Relaxed structures from a DFT study of Nb on Ga's site in GaN (P63mc)

They can include metastable forms, forms that only their symmetry keeps from distorting, and reference structures, such as a clean host or a free molecule. Many lattices were held, and may come from another functional.

A supercell with the defect (35 Ga, 36 N and 1 Nb atoms, charge +2), relaxed in r2SCAN:
72
Lattice="9.567 0 0 4.7835 8.2853 0 0 0 10.3854" pbc="T T T"
Ga 3.244 1.862 0.017
Ga 6.323 1.862 0.017
Ga 4.783 4.602 0.003
Ga 7.926 4.639 0.018
Ga 11.207 4.639 0.018
Ga 6.386 7.306 0.017
Ga 12.747 7.306 0.017
Ga 9.567 7.364 0.012
N 9.567 1.841 1.919
N 3.189 1.842 1.956
N 6.378 1.842 1.956
N 4.783 4.603 1.952
N 7.971 4.602 1.957
N 11.162 4.602 1.957
N 6.377 7.364 1.956
N 9.567 7.364 1.958
N 12.757 7.363 1.956
Ga 1.643 0.892 2.629
Ga 4.783 0.914 2.609
Ga 7.924 0.892 2.629
Ga 3.196 3.686 2.609
Ga 6.37 3.686 2.609
Ga 9.567 3.738 2.629
Ga 4.783 6.435 2.609
Ga 7.978 6.447 2.609
Ga 11.155 6.447 2.609
N 1.592 0.922 4.561
N 4.783 0.92 4.555
N 7.975 0.922 4.561
N 3.19 3.683 4.555
N 6.377 3.683 4.555
N 9.567 3.679 4.561
N 4.783 6.443 4.555
N 7.973 6.444 4.555
N 11.161 6.444 4.555
Ga 3.198 1.848 5.189
Ga 6.369 1.848 5.189
Ga 9.567 1.841 5.19
Ga 4.783 4.603 5.194
Ga 7.962 4.607 5.189
Ga 11.172 4.607 5.189
Ga 6.377 7.353 5.189
Ga 9.567 7.365 5.194
Ga 12.757 7.353 5.189
N 3.194 1.844 7.15
N 6.378 7.358 7.15
N 9.567 7.364 7.149
N 12.756 7.358 7.15
N 6.373 1.844 7.15
N 9.567 1.841 7.177
N 4.783 4.603 7.15
N 7.967 4.605 7.15
N 11.166 4.605 7.15
Ga 1.617 0.907 7.719
Ga 7.95 0.907 7.719
Ga 9.567 3.708 7.719
Ga 4.783 0.915 7.776
Ga 3.194 3.685 7.78
Ga 6.373 3.685 7.78
Ga 4.783 6.438 7.78
Ga 7.977 6.446 7.776
Ga 11.156 6.447 7.776
N 1.605 0.914 9.744
N 4.783 0.913 9.738
N 7.962 0.914 9.744
N 3.187 3.681 9.742
N 6.38 3.681 9.742
N 9.567 3.694 9.744
N 4.783 6.446 9.742
N 7.979 6.448 9.738
N 11.155 6.448 9.738
Nb 9.567 1.841 10.354

A supercell with the defect (95 Ga, 96 N and 1 Nb atoms, charge +2), relaxed in r2SCAN:
192
Lattice="12.756 0 0 6.378 11.047 0 0 0 15.5782" pbc="T T T"
Ga 6.378 1.845 0.001
Ga 3.258 1.864 0.015
Ga 9.498 1.864 0.016
Ga 4.797 4.611 0.001
Ga 7.961 4.611 0
Ga 11.109 4.652 0.016
Ga 14.405 4.651 0.016
Ga 6.379 7.351 0.001
Ga 9.565 7.364 0.001
Ga 12.757 7.374 0.004
Ga 15.948 7.363 0.001
Ga 7.989 10.057 0.015
Ga 11.17 10.122 0.004
Ga 14.343 10.122 0.004
Ga 17.524 10.056 0.016
N 12.755 1.84 1.915
N 3.19 1.842 1.955
N 6.377 1.842 1.953
N 9.565 1.842 1.956
N 4.783 4.602 1.953
N 7.973 4.602 1.953
N 11.159 4.602 1.955
N 14.352 4.602 1.955
N 6.378 7.364 1.953
N 9.565 7.363 1.953
N 12.756 7.363 1.956
N 15.946 7.363 1.953
N 7.972 10.123 1.955
N 11.16 10.126 1.956
N 14.351 10.126 1.956
N 17.54 10.123 1.956
Ga 1.646 0.89 2.63
Ga 4.796 0.915 2.608
Ga 7.959 0.914 2.608
Ga 11.108 0.889 2.63
Ga 3.199 3.687 2.613
Ga 6.378 3.683 2.603
Ga 9.557 3.687 2.613
Ga 12.756 3.741 2.63
Ga 4.785 6.442 2.603
Ga 7.971 6.443 2.603
Ga 11.16 6.457 2.608
Ga 14.352 6.457 2.608
Ga 6.378 9.193 2.613
Ga 9.578 9.197 2.608
Ga 12.756 9.205 2.603
Ga 15.934 9.196 2.608
N 1.592 0.922 4.554
N 4.783 0.921 4.555
N 7.975 0.921 4.555
N 11.165 0.922 4.555
N 3.189 3.682 4.557
N 6.379 3.682 4.552
N 9.569 3.682 4.557
N 12.757 3.679 4.555
N 4.784 6.444 4.552
N 7.974 6.445 4.552
N 11.163 6.443 4.555
N 14.351 6.443 4.555
N 6.379 9.207 4.557
N 9.567 9.207 4.555
N 12.757 9.206 4.553
N 15.947 9.207 4.555
Ga 3.196 1.844 5.206
Ga 6.379 1.844 5.199
Ga 9.562 1.845 5.206
Ga 12.757 1.841 5.208
Ga 4.788 4.605 5.198
Ga 7.97 4.605 5.198
Ga 11.157 4.607 5.206
Ga 14.357 4.607 5.205
Ga 6.379 7.361 5.199
Ga 9.566 7.364 5.199
Ga 12.757 7.367 5.199
Ga 15.948 7.364 5.199
Ga 7.974 10.12 5.206
Ga 11.164 10.126 5.199
Ga 14.35 10.126 5.199
Ga 17.54 10.12 5.206
N 3.187 1.84 7.155
N 6.377 1.841 7.15
N 9.568 1.84 7.155
N 12.755 1.841 7.157
N 4.783 4.602 7.15
N 7.972 4.603 7.15
N 11.163 4.601 7.155
N 14.348 4.601 7.155
N 6.377 7.364 7.15
N 9.566 7.364 7.151
N 12.755 7.364 7.151
N 15.945 7.364 7.15
N 7.972 10.128 7.155
N 11.161 10.126 7.151
N 14.35 10.126 7.151
N 17.539 10.128 7.155
Ga 1.595 0.919 7.795
Ga 4.785 0.919 7.789
Ga 7.969 0.919 7.788
Ga 11.16 0.919 7.795
Ga 3.191 3.684 7.789
Ga 6.377 3.682 7.789
Ga 9.564 3.684 7.789
Ga 12.755 3.683 7.795
Ga 4.783 6.444 7.789
Ga 7.972 6.444 7.789
Ga 11.161 6.447 7.789
Ga 14.35 6.447 7.789
Ga 6.378 9.202 7.789
Ga 9.569 9.204 7.789
Ga 12.755 9.205 7.788
Ga 15.942 9.204 7.789
N 4.785 0.921 9.746
N 7.972 0.921 9.746
N 3.191 3.684 9.747
N 6.379 3.684 9.745
N 9.566 3.685 9.747
N 4.784 6.445 9.745
N 7.973 6.445 9.746
N 11.162 6.447 9.746
N 14.351 6.447 9.746
N 6.379 9.205 9.747
N 9.569 9.206 9.746
N 12.757 9.207 9.745
N 15.944 9.206 9.746
N 1.595 0.922 9.759
N 11.162 0.922 9.759
N 12.756 3.683 9.759
Ga 3.198 1.845 10.372
Ga 6.378 1.844 10.378
Ga 9.558 1.845 10.371
Ga 12.756 1.842 10.374
Ga 4.788 4.606 10.379
Ga 7.969 4.606 10.379
Ga 11.155 4.61 10.372
Ga 14.358 4.61 10.372
Ga 6.378 7.361 10.379
Ga 9.566 7.365 10.378
Ga 12.756 7.368 10.378
Ga 15.947 7.365 10.378
Ga 7.975 10.118 10.372
Ga 11.164 10.126 10.378
Ga 14.349 10.126 10.378
Ga 17.538 10.118 10.372
N 3.196 1.845 12.342
N 6.377 1.843 12.339
N 9.558 1.845 12.342
N 4.784 4.603 12.34
N 7.97 4.603 12.34
N 11.154 4.607 12.343
N 14.356 4.607 12.342
N 6.377 7.363 12.34
N 9.565 7.363 12.339
N 12.755 7.365 12.339
N 15.945 7.363 12.339
N 7.972 10.118 12.343
N 11.161 10.126 12.339
N 14.349 10.126 12.339
N 17.538 10.117 12.342
N 12.755 1.84 12.375
Ga 1.62 0.906 12.908
Ga 11.134 0.905 12.907
Ga 12.756 3.712 12.908
Ga 4.793 0.916 12.969
Ga 7.961 0.916 12.969
Ga 3.197 3.687 12.971
Ga 6.377 3.683 12.974
Ga 9.557 3.687 12.97
Ga 4.783 6.444 12.974
Ga 7.971 6.444 12.974
Ga 11.16 6.455 12.969
Ga 14.35 6.455 12.969
Ga 6.377 9.195 12.971
Ga 9.575 9.199 12.969
Ga 12.755 9.206 12.974
Ga 15.935 9.199 12.969
N 1.608 0.918 14.938
N 4.789 0.915 14.931
N 7.967 0.915 14.931
N 11.146 0.913 14.938
N 3.19 3.683 14.935
N 6.379 3.68 14.934
N 9.569 3.683 14.935
N 12.76 3.694 14.938
N 4.782 6.446 14.934
N 7.975 6.446 14.934
N 11.165 6.452 14.931
N 14.348 6.452 14.931
N 6.379 9.208 14.935
N 9.576 9.205 14.931
N 12.756 9.206 14.934
N 15.937 9.204 14.931
Nb 12.754 1.84 15.542

A supercell with the defect (35 Ga, 36 N and 1 Nb atoms, charge +2), relaxed in HSE06 with r2SCAN's correction to the forces for the k-mesh:
72
Lattice="9.5511 0 0 4.7755 8.2715 0 0 0 10.3603" pbc="T T T"
Ga 3.241 1.863 0.017
Ga 6.315 1.863 0.017
Ga 4.778 4.598 0.003
Ga 7.915 4.634 0.017
Ga 11.192 4.634 0.017
Ga 6.378 7.296 0.017
Ga 12.729 7.296 0.017
Ga 9.553 7.355 0.011
N 9.549 1.836 1.908
N 4.773 4.593 1.949
N 3.182 1.837 1.952
N 6.364 1.837 1.952
N 7.955 4.592 1.952
N 11.142 4.592 1.952
N 6.363 7.349 1.952
N 9.548 7.35 1.954
N 12.733 7.349 1.952
Ga 1.64 0.888 2.62
Ga 4.773 0.91 2.603
Ga 7.906 0.888 2.62
Ga 3.189 3.678 2.603
Ga 6.357 3.678 2.603
Ga 9.549 3.733 2.62
Ga 4.773 6.423 2.603
Ga 7.963 6.435 2.603
Ga 11.134 6.435 2.603
N 1.593 0.922 4.548
N 4.778 0.921 4.545
N 7.964 0.922 4.548
N 3.187 3.679 4.545
N 6.369 3.679 4.545
N 9.554 3.676 4.548
N 4.778 6.434 4.545
N 7.963 6.436 4.545
N 11.145 6.436 4.545
Ga 3.195 1.847 5.176
Ga 6.36 1.847 5.176
Ga 9.553 1.84 5.171
Ga 4.778 4.597 5.182
Ga 7.951 4.602 5.176
Ga 11.156 4.602 5.176
Ga 6.368 7.343 5.176
Ga 12.738 7.343 5.176
Ga 9.553 7.355 5.181
N 3.186 1.838 7.134
N 6.36 1.838 7.134
N 4.773 4.593 7.135
N 7.952 4.595 7.134
N 11.145 4.595 7.134
N 6.365 7.345 7.134
N 9.548 7.35 7.134
N 12.732 7.345 7.134
N 9.549 1.835 7.156
Ga 1.611 0.904 7.695
Ga 7.936 0.905 7.694
Ga 9.549 3.699 7.695
Ga 4.773 0.911 7.757
Ga 3.186 3.677 7.761
Ga 6.36 3.677 7.761
Ga 4.773 6.426 7.761
Ga 7.962 6.434 7.757
Ga 11.135 6.434 7.757
N 1.598 0.919 9.724
N 4.778 0.914 9.716
N 7.959 0.919 9.723
N 3.184 3.677 9.721
N 6.372 3.677 9.721
N 9.554 3.683 9.724
N 4.778 6.438 9.721
N 7.968 6.439 9.717
N 11.14 6.439 9.716
Nb 9.554 1.84 10.329

A supercell with the defect (35 Ga, 36 N and 1 Nb atoms, charge +2), relaxed in PBEsol with r2SCAN's correction to the forces for the k-mesh:
72
Lattice="9.5416 0 0 4.7708 8.2633 0 0 0 10.3637" pbc="T T T"
Ga 3.237 1.861 0.018
Ga 6.31 1.861 0.018
Ga 4.774 4.593 0.004
Ga 7.908 4.629 0.018
Ga 11.181 4.629 0.018
Ga 6.372 7.29 0.018
Ga 9.545 7.348 0.012
Ga 12.717 7.29 0.018
N 9.538 1.833 1.912
N 4.768 4.588 1.948
N 3.178 1.835 1.952
N 6.358 1.835 1.952
N 7.946 4.588 1.952
N 11.13 4.587 1.952
N 6.357 7.341 1.952
N 9.539 7.342 1.953
N 12.72 7.341 1.952
Ga 1.636 0.888 2.622
Ga 4.768 0.909 2.605
Ga 7.9 0.888 2.622
Ga 3.185 3.674 2.605
Ga 6.351 3.675 2.605
Ga 9.538 3.726 2.622
Ga 4.768 6.416 2.605
Ga 7.955 6.428 2.605
Ga 11.123 6.428 2.605
N 1.591 0.922 4.55
N 4.774 0.92 4.545
N 3.185 3.676 4.545
N 6.363 3.676 4.545
N 4.774 6.428 4.545
N 7.955 6.43 4.545
N 11.134 6.43 4.545
N 7.957 0.922 4.55
N 9.545 3.672 4.55
Ga 3.192 1.845 5.179
Ga 6.355 1.846 5.179
Ga 9.544 1.839 5.177
Ga 4.773 4.593 5.184
Ga 7.944 4.598 5.179
Ga 11.145 4.598 5.179
Ga 6.363 7.337 5.179
Ga 9.544 7.348 5.184
Ga 12.726 7.336 5.179
N 3.183 1.837 7.135
N 6.353 1.837 7.135
N 4.768 4.588 7.135
N 7.943 4.591 7.135
N 11.135 4.591 7.135
N 6.358 7.336 7.135
N 9.539 7.342 7.134
N 12.719 7.336 7.135
N 9.539 1.833 7.159
Ga 1.61 0.903 7.701
Ga 7.926 0.902 7.701
Ga 9.539 3.695 7.701
Ga 4.768 0.91 7.761
Ga 3.183 3.673 7.764
Ga 6.353 3.673 7.765
Ga 4.768 6.419 7.764
Ga 7.954 6.427 7.76
Ga 11.124 6.427 7.761
N 1.605 0.915 9.723
N 4.774 0.913 9.717
N 7.942 0.914 9.722
N 3.182 3.674 9.721
N 6.366 3.674 9.721
N 9.546 3.688 9.723
N 4.774 6.432 9.721
N 7.962 6.434 9.717
N 11.128 6.433 9.717
Nb 9.544 1.839 10.33
